Relaxed structures: MgGeN2

A uniaxial stress strained MgGeN2 along [1-100]. Positive strain is tensile. Indices refer to the conventional cell of the ordered crystal (R-3m). The atoms and the rest of the lattice relaxed, so that the only stress is the imposed one.

MgGeN2 (R-3m), relaxed in HSE06 (our DFT code):
{"group": "R-3m", "cell": {"a": 2.95, "c": 14.857}, "sites": [["Ge", "3b", 0, 0, 0.5], ["Mg", "3a", 0, 0, 0], ["N", "6c", 0, 0, 0.2406]]}

MgGeN2 (R-3m), relaxed in LDA (Quantum ESPRESSO):
{"group": "R-3m", "cell": {"a": 2.94, "c": 14.778}, "sites": [["Ge", "3b", 0, 0, 0.5], ["Mg", "3a", 0, 0, 0], ["N", "6c", 0, 0, 0.2413]]}

MgGeN2 (R-3m), relaxed in TM (VASP):
{"group": "R-3m", "cell": {"a": 2.962, "c": 14.885}, "sites": [["Ge", "3b", 0, 0, 0.5], ["Mg", "3a", 0, 0, 0], ["N", "6c", 0, 0, 0.2417]]}

MgGeN2 (R-3m), relaxed in WC (SIESTA):
{"group": "R-3m", "cell": {"a": 2.994, "c": 15.063}, "sites": [["Ge", "3b", 0, 0, 0.5], ["Mg", "3a", 0, 0, 0], ["N", "6c", 0, 0, 0.2414]]}

MgGeN2 (R-3m), -0.5% uniaxial strain along [1-100], relaxed in HSE06 (our DFT code):
{"group": "C2/m", "cell": {"a": 5.083, "b": 2.954, "c": 5.233, "beta": 108.77}, "sites": [["Ge", "2d", 0, 0.5, 0.5], ["Mg", "2a", 0, 0, 0], ["N", "4i", 0.241, 0, 0.7218]]}

MgGeN2 (R-3m), -0.5% uniaxial strain along [1-100], relaxed in PBEsol (GPAW):
{"group": "C2/m", "cell": {"a": 5.11, "b": 2.969, "c": 5.259, "beta": 108.79}, "sites": [["Ge", "2d", 0, 0.5, 0.5], ["Mg", "2a", 0, 0, 0], ["N", "4i", 0.2414, 0, 0.7235]]}

MgGeN2 (R-3m), -0.5% uniaxial strain along [1-100], relaxed in r2SCAN (our DFT code):
{"group": "C2/m", "cell": {"a": 5.101, "b": 2.964, "c": 5.242, "beta": 108.8}, "sites": [["Ge", "2d", 0, 0.5, 0.5], ["Mg", "2a", 0, 0, 0], ["N", "4i", 0.2413, 0, 0.7229]]}

MgGeN2 (R-3m), -0.5% uniaxial strain along [1-100], relaxed in r2SCAN+D3(BJ) (our DFT code):
{"group": "C2/m", "cell": {"a": 5.083, "b": 2.954, "c": 5.218, "beta": 108.83}, "sites": [["Ge", "2d", 0, 0.5, 0.5], ["Mg", "2a", 0, 0, 0], ["N", "4i", 0.2416, 0, 0.7237]]}

MgGeN2 (R-3m), -0.5% uniaxial strain along [1-100], relaxed in TM (VASP):
{"group": "C2/m", "cell": {"a": 5.103, "b": 2.967, "c": 5.247, "beta": 108.78}, "sites": [["Ge", "2d", 0, 0.5, 0.5], ["Mg", "2a", 0, 0, 0], ["N", "4i", 0.2421, 0, 0.725]]}

MgGeN2 (R-3m), -0.5% uniaxial strain along [1-100], relaxed in WC (SIESTA):
{"group": "C2/m", "cell": {"a": 5.16, "b": 2.998, "c": 5.307, "beta": 108.81}, "sites": [["Ge", "2d", 0, 0.5, 0.5], ["Mg", "2a", 0, 0, 0], ["N", "4i", 0.2417, 0, 0.7242]]}

MgGeN2 (R-3m), +0.5% uniaxial strain along [1-100], relaxed in HSE06 (our DFT code):
{"group": "C2/m", "cell": {"a": 5.134, "b": 2.945, "c": 5.242, "beta": 109.2}, "sites": [["Ge", "2d", 0, 0.5, 0.5], ["Mg", "2a", 0, 0, 0], ["N", "4i", 0.2402, 0, 0.7217]]}

MgGeN2 (R-3m), +0.5% uniaxial strain along [1-100], relaxed in PBEsol (GPAW):
{"group": "C2/m", "cell": {"a": 5.161, "b": 2.961, "c": 5.266, "beta": 109.18}, "sites": [["Ge", "2d", 0, 0.5, 0.5], ["Mg", "2a", 0, 0, 0], ["N", "4i", 0.2408, 0, 0.7234]]}

MgGeN2 (R-3m), +0.5% uniaxial strain along [1-100], relaxed in r2SCAN (our DFT code):
{"group": "C2/m", "cell": {"a": 5.153, "b": 2.956, "c": 5.251, "beta": 109.23}, "sites": [["Ge", "2d", 0, 0.5, 0.5], ["Mg", "2a", 0, 0, 0], ["N", "4i", 0.2405, 0, 0.7229]]}

MgGeN2 (R-3m), +0.5% uniaxial strain along [1-100], relaxed in r2SCAN+D3(BJ) (our DFT code):
{"group": "C2/m", "cell": {"a": 5.134, "b": 2.945, "c": 5.227, "beta": 109.24}, "sites": [["Ge", "2d", 0, 0.5, 0.5], ["Mg", "2a", 0, 0, 0], ["N", "4i", 0.2408, 0, 0.7236]]}

MgGeN2 (R-3m), +0.5% uniaxial strain along [1-100], relaxed in TM (VASP):
{"group": "C2/m", "cell": {"a": 5.154, "b": 2.958, "c": 5.25, "beta": 109.17}, "sites": [["Ge", "2d", 0, 0.5, 0.5], ["Mg", "2a", 0, 0, 0], ["N", "4i", 0.2412, 0, 0.725]]}

MgGeN2 (R-3m), +0.5% uniaxial strain along [1-100], relaxed in WC (SIESTA):
{"group": "C2/m", "cell": {"a": 5.212, "b": 2.991, "c": 5.314, "beta": 109.18}, "sites": [["Ge", "2d", 0, 0.5, 0.5], ["Mg", "2a", 0, 0, 0], ["N", "4i", 0.241, 0, 0.7241]]}

MgGeN2 (R-3m), +1% uniaxial strain along [1-100], relaxed in HSE06 (our DFT code):
{"group": "C2/m", "cell": {"a": 5.16, "b": 2.941, "c": 5.247, "beta": 109.42}, "sites": [["Ge", "2d", 0, 0.5, 0.5], ["Mg", "2a", 0, 0, 0], ["N", "4i", 0.2398, 0, 0.7217]]}

MgGeN2 (R-3m), +1% uniaxial strain along [1-100], relaxed in PBEsol (GPAW):
{"group": "C2/m", "cell": {"a": 5.187, "b": 2.957, "c": 5.27, "beta": 109.39}, "sites": [["Ge", "2d", 0, 0.5, 0.5], ["Mg", "2a", 0, 0, 0], ["N", "4i", 0.2405, 0, 0.7234]]}

MgGeN2 (R-3m), +1% uniaxial strain along [1-100], relaxed in r2SCAN (our DFT code):
{"group": "C2/m", "cell": {"a": 5.178, "b": 2.952, "c": 5.257, "beta": 109.46}, "sites": [["Ge", "2d", 0, 0.5, 0.5], ["Mg", "2a", 0, 0, 0], ["N", "4i", 0.2401, 0, 0.7228]]}

MgGeN2 (R-3m), +1% uniaxial strain along [1-100], relaxed in LDA (Quantum ESPRESSO):
{"group": "C2/m", "cell": {"a": 5.144, "b": 2.932, "c": 5.219, "beta": 109.44}, "sites": [["Ge", "2d", 0, 0.5, 0.5], ["Mg", "2a", 0, 0, 0], ["N", "4i", 0.2405, 0, 0.7238]]}

MgGeN2 (R-3m), +1% uniaxial strain along [1-100], relaxed in r2SCAN+D3(BJ) (our DFT code):
{"group": "C2/m", "cell": {"a": 5.16, "b": 2.941, "c": 5.232, "beta": 109.46}, "sites": [["Ge", "2d", 0, 0.5, 0.5], ["Mg", "2a", 0, 0, 0], ["N", "4i", 0.2404, 0, 0.7236]]}

MgGeN2 (R-3m), +1% uniaxial strain along [1-100], relaxed in TM (VASP):
{"group": "C2/m", "cell": {"a": 5.18, "b": 2.955, "c": 5.257, "beta": 109.41}, "sites": [["Ge", "2d", 0, 0.5, 0.5], ["Mg", "2a", 0, 0, 0], ["N", "4i", 0.2408, 0, 0.725]]}

MgGeN2 (R-3m), +1% uniaxial strain along [1-100], relaxed in WC (SIESTA):
{"group": "C2/m", "cell": {"a": 5.238, "b": 2.987, "c": 5.318, "beta": 109.38}, "sites": [["Ge", "2d", 0, 0.5, 0.5], ["Mg", "2a", 0, 0, 0], ["N", "4i", 0.2405, 0, 0.7241]]}

MgGeN2 (R-3m), +1% uniaxial strain along [1-100], other dimensions held, relaxed in HSE06 (our DFT code):
{"group": "C2/m", "cell": {"a": 5.16, "b": 2.95, "c": 5.243, "beta": 109.15}, "sites": [["Ge", "2d", 0, 0.5, 0.5], ["Mg", "2a", 0, 0, 0], ["N", "4i", 0.2396, 0, 0.7216]]}

MgGeN2 (R-3m), +1% uniaxial strain along [1-100], other dimensions held, relaxed in PBEsol (GPAW):
{"group": "C2/m", "cell": {"a": 5.187, "b": 2.965, "c": 5.268, "beta": 109.16}, "sites": [["Ge", "2d", 0, 0.5, 0.5], ["Mg", "2a", 0, 0, 0], ["N", "4i", 0.2403, 0, 0.7233]]}

MgGeN2 (R-3m), +1% uniaxial strain along [1-100], other dimensions held, relaxed in r2SCAN (our DFT code):
{"group": "C2/m", "cell": {"a": 5.178, "b": 2.96, "c": 5.252, "beta": 109.19}, "sites": [["Ge", "2d", 0, 0.5, 0.5], ["Mg", "2a", 0, 0, 0], ["N", "4i", 0.24, 0, 0.7227]]}

MgGeN2 (R-3m), +1% uniaxial strain along [1-100], other dimensions held, relaxed in r2SCAN+D3(BJ) (our DFT code):
{"group": "C2/m", "cell": {"a": 5.16, "b": 2.949, "c": 5.228, "beta": 109.21}, "sites": [["Ge", "2d", 0, 0.5, 0.5], ["Mg", "2a", 0, 0, 0], ["N", "4i", 0.2403, 0, 0.7235]]}

MgGeN2 (R-3m), +1% uniaxial strain along [1-100], other dimensions held, relaxed in TM (VASP):
{"group": "C2/m", "cell": {"a": 5.18, "b": 2.961, "c": 5.253, "beta": 109.19}, "sites": [["Ge", "2d", 0, 0.5, 0.5], ["Mg", "2a", 0, 0, 0], ["N", "4i", 0.2407, 0, 0.7248]]}

MgGeN2 (R-3m), +1% uniaxial strain along [1-100], other dimensions held, relaxed in WC (SIESTA):
{"group": "C2/m", "cell": {"a": 5.238, "b": 2.994, "c": 5.316, "beta": 109.18}, "sites": [["Ge", "2d", 0, 0.5, 0.5], ["Mg", "2a", 0, 0, 0], ["N", "4i", 0.2404, 0, 0.724]]}
